Relaxed structures: Ga2PAs

In Ga2PAs, every Ga atom was replaced by Al or In. Each began in the structure of Ga2PAs, and the atoms and the lattice relaxed within its symmetry.

Ga2PAs (P-4m2), relaxed in optB88-vdW (SIESTA):
{"group": "P-4m2", "cell": {"a": 4.005, "c": 11.321}, "sites": [["As", "2g", 0, 0.5, 0.8705], ["Ga", "1a", 0, 0, 0], ["Ga", "1d", 0, 0, 0.5], ["Ga", "2f", 0.5, 0.5, 0.259], ["P", "2g", 0, 0.5, 0.3795]]}

Al2PAs (P-4m2), relaxed in r2SCAN (VASP):
{"group": "P-4m2", "cell": {"a": 3.942, "c": 11.141}, "sites": [["Al", "1a", 0, 0, 0], ["Al", "1d", 0, 0, 0.5], ["Al", "2f", 0.5, 0.5, 0.2587], ["As", "2g", 0, 0.5, 0.8706], ["P", "2g", 0, 0.5, 0.3794]]}

In2PAs (P-4m2), relaxed in r2SCAN (VASP):
{"group": "P-4m2", "cell": {"a": 4.249, "c": 11.998}, "sites": [["As", "2g", 0, 0.5, 0.8708], ["In", "1a", 0, 0, 0], ["In", "1d", 0, 0, 0.5], ["In", "2f", 0.5, 0.5, 0.2584], ["P", "2g", 0, 0.5, 0.3793]]}

In2PAs (P-4m2), relaxed in optB88-vdW (SIESTA):
{"group": "P-4m2", "cell": {"a": 4.319, "c": 12.195}, "sites": [["As", "2g", 0, 0.5, 0.8708], ["In", "1a", 0, 0, 0], ["In", "1d", 0, 0, 0.5], ["In", "2f", 0.5, 0.5, 0.2583], ["P", "2g", 0, 0.5, 0.3792]]}

Al2PAs (P-4m2), held on the lattice of Ga2PAs, relaxed in r2SCAN (VASP):
{"group": "P-4m2", "cell": {"a": 3.929, "c": 11.112}, "sites": [["Al", "1a", 0, 0, 0], ["Al", "1d", 0, 0, 0.5], ["Al", "2f", 0.5, 0.5, 0.2587], ["As", "2g", 0, 0.5, 0.8706], ["P", "2g", 0, 0.5, 0.3794]]}
